Relaxed structures: Ir2Co

The outermost plane of Co on both faces of a (110) film of Ir2Co was replaced by Fe, Ni or Rh. The film has 15 atoms in its cell. They relaxed, at the in-plane lattice that an earlier step gave it.

A (110) film of Ir2Co, about 9 Å thick ({100} on the underlying cubic axes), spin-polarized, relaxed in PBEsol:
15
Lattice="3.7673 0 0 -1.8837 5.4358 0 0 0 20.5286" pbc="T T F"
Co 1.884 0 6.645
Ir 0 1.721 6.568
Ir 1.884 3.715 6.568
Co 0 0 8.396
Ir 1.884 1.776 8.358
Ir 0 3.66 8.358
Co 1.884 0 10.264
Ir 0 1.753 10.264
Ir 1.884 3.683 10.264
Co 0 0 12.132
Ir 1.884 1.776 12.17
Ir 0 3.66 12.17
Co 1.884 0 13.883
Ir 0 1.721 13.96
Ir 1.884 3.715 13.96

A (110) film of Ir2Co, about 9 Å thick ({100} on the underlying cubic axes), spin-polarized, relaxed in r2SCAN (doubtful):
15
Lattice="3.7673 0 0 -1.8837 5.4358 0 0 0 20.5286" pbc="T T F"
Co 1.884 0 6.514
Ir 0 1.741 6.503
Ir 1.884 3.695 6.503
Ir 1.884 1.767 8.325
Ir 0 3.669 8.325
Co 0 0 8.39
Co 1.884 0 10.264
Ir 0 1.786 10.264
Ir 1.884 3.65 10.264
Co 0 0 12.139
Ir 1.884 1.767 12.203
Ir 0 3.669 12.203
Co 1.884 0 14.014
Ir 0 1.741 14.025
Ir 1.884 3.695 14.025

A (110) film of Ir2Co, about 9 Å thick ({100} on the underlying cubic axes), with Fe for the outermost Co, spin-polarized, relaxed in PBEsol:
15
Lattice="3.7673 0 0 -1.8837 5.4358 0 0 0 20.3924" pbc="T T F"
Fe 1.884 0 6.512
Ir 0 1.728 6.491
Ir 1.884 3.708 6.491
Ir 1.884 1.763 8.288
Ir 0 3.673 8.288
Co 0 0 8.353
Co 1.884 0 10.196
Ir 0 1.756 10.196
Ir 1.884 3.679 10.196
Co 0 0 12.04
Ir 1.884 1.763 12.104
Ir 0 3.673 12.104
Fe 1.884 0 13.88
Ir 0 1.728 13.902
Ir 1.884 3.708 13.902

A (110) film of Ir2Co, about 9 Å thick ({100} on the underlying cubic axes), with Fe for the outermost Co, spin-polarized, relaxed in r2SCAN (doubtful):
15
Lattice="3.7673 0 0 -1.8837 5.4358 0 0 0 20.3924" pbc="T T F"
Fe 1.884 0 6.39
Ir 0 1.742 6.424
Ir 1.884 3.694 6.424
Ir 1.884 1.758 8.253
Ir 0 3.677 8.253
Co 0 0 8.366
Co 1.884 0 10.196
Ir 0 1.784 10.196
Ir 1.884 3.652 10.196
Co 0 0 12.026
Ir 1.884 1.758 12.139
Ir 0 3.677 12.139
Fe 1.884 0 14.002
Ir 0 1.742 13.968
Ir 1.884 3.694 13.968

A (110) film of Ir2Co, about 9 Å thick ({100} on the underlying cubic axes), with Ni for the outermost Co, spin-polarized, relaxed in PBEsol:
15
Lattice="3.7673 0 0 -1.8837 5.4358 0 0 0 20.3924" pbc="T T F"
Ir 0 1.736 6.504
Ir 1.884 3.7 6.504
Ni 1.884 0 6.55
Co 0 0 8.349
Ir 1.884 1.776 8.287
Ir 0 3.659 8.287
Co 1.884 0 10.196
Ir 0 1.761 10.196
Ir 1.884 3.675 10.196
Co 0 0 12.044
Ir 1.884 1.776 12.105
Ir 0 3.659 12.105
Ni 1.884 0 13.842
Ir 0 1.736 13.889
Ir 1.884 3.7 13.889

A (110) film of Ir2Co, about 9 Å thick ({100} on the underlying cubic axes), with Ni for the outermost Co, spin-polarized, relaxed in r2SCAN (doubtful):
15
Lattice="3.7673 0 0 -1.8837 5.4358 0 0 0 20.3924" pbc="T T F"
Ni 1.884 0 6.5
Ir 0 1.734 6.457
Ir 1.884 3.702 6.457
Co 0 0 8.339
Ir 1.884 1.776 8.26
Ir 0 3.66 8.26
Co 1.884 0 10.196
Ir 0 1.778 10.196
Ir 1.884 3.658 10.196
Co 0 0 12.054
Ir 1.884 1.776 12.132
Ir 0 3.66 12.132
Ni 1.884 0 13.893
Ir 0 1.734 13.935
Ir 1.884 3.702 13.935

A (110) film of Ir2Co, about 9 Å thick ({100} on the underlying cubic axes), with Rh for the outermost Co, spin-polarized, relaxed in PBEsol:
15
Lattice="3.7673 0 0 -1.8837 5.4358 0 0 0 20.3924" pbc="T T F"
Rh 1.884 0 6.423
Ir 0 1.804 6.476
Ir 1.884 3.632 6.476
Co 0 0 8.292
Ir 1.884 1.765 8.303
Ir 0 3.67 8.303
Co 1.884 0 10.196
Ir 0 1.747 10.196
Ir 1.884 3.689 10.196
Co 0 0 12.101
Ir 1.884 1.765 12.09
Ir 0 3.67 12.09
Ir 0 1.804 13.917
Ir 1.884 3.632 13.917
Rh 1.884 0 13.969

A (110) film of Ir2Co, about 9 Å thick ({100} on the underlying cubic axes), with Rh for the outermost Co, spin-polarized, relaxed in r2SCAN (doubtful):
15
Lattice="3.7673 0 0 -1.8837 5.4358 0 0 0 20.3924" pbc="T T F"
Rh 1.884 0 6.35
Ir 0 1.811 6.427
Ir 1.884 3.625 6.427
Co 0 0 8.267
Ir 1.884 1.758 8.281
Ir 0 3.678 8.281
Co 1.884 0 10.196
Ir 0 1.767 10.196
Ir 1.884 3.669 10.196
Co 0 0 12.125
Ir 1.884 1.758 12.111
Ir 0 3.678 12.111
Rh 1.884 0 14.043
Ir 0 1.811 13.965
Ir 1.884 3.625 13.965
